Cd3Ge5Se2Te6 (Cm)

This crystal was built from Sn3Ge5Se2Te6 (Cm; itself made from GeTe by substitution) by replacing Sn by Cd.

VASP relaxed the cell in PBEsol, with PBE PAW potentials (Ge_d, Se, Cd, Te), a 500 eV cutoff, Gaussian smearing of 0.1 eV.

Computing times, on virtual CPUs of a shared Intel Xeon server
Method | k-points | One run
PBEsol (VASP) | 8×8×1 | not given
r2SCAN (GPAW) | 8×8×1 | 14 min on 8 CPUs
HSE06 (VASP) | 5×5×1 | not given
One run is the wall time to compute the 16-atom cell from scratch, at fixed geometry with those k-points, plus any analysis of its bands, orbitals and charges, which differs between methods.

A machine-learned potential finds that this structure, once disturbed, distorts and gains at least 8 meV per atom.

The crystal is monoclinic (Cm). Its primitive cell in fractional coordinates:
a, b, c = 4.188, 4.188, 26.878 Å; α, β, γ = 94.28°, 94.28°, 59.5°
Ge 0.2633 0.2633 0.7489
Ge 0.892 0.892 0.6219
Ge 0.5175 0.5175 0.4953
Ge 0.7469 0.7469 0.2503
Ge 0.3807 0.3807 0.1386
Se 0.4777 0.4777 0.3094
Se 0.1004 0.1004 0.1955
Cd 0.0109 0.0109 0.0082
Cd 0.6354 0.6354 0.8779
Cd 0.1388 0.1388 0.3651
Te 0.3184 0.3184 0.9439
Te 0.9434 0.9434 0.8123
Te 0.5695 0.5695 0.6862
Te 0.1956 0.1956 0.5591
Te 0.8202 0.8202 0.4326
Te 0.7203 0.7203 0.0758

Property | PBEsol
Formation energy (eV/atom) | −0.190
Volume per atom (Å³) | 25.29

It has no band gap in PBEsol. The machine-learned potential PET-OMat-S has no result, as it relaxes the crystal to another structure.